Relaxed structures: WReS4

In WReS4, every Re atom was replaced by Nb, Sn or Ta. Each began in the structure of WReS4, and the atoms and the lattice relaxed within its symmetry.

WSnS4 (P-3m1), held on the lattice of WReS4, relaxed in PBE+D3(BJ):
{"group": "P-3m1", "cell": {"a": 3.154, "c": 23.941}, "sites": [["S", "2d", "1/3", "2/3", 0.3024], ["S", "2d", "1/3", "2/3", 0.4471], ["S", "2d", "1/3", "2/3", 0.8111], ["S", "2d", "1/3", "2/3", 0.9423], ["Sn", "2d", "1/3", "2/3", 0.6256], ["W", "2d", "1/3", "2/3", 0.1233]]}
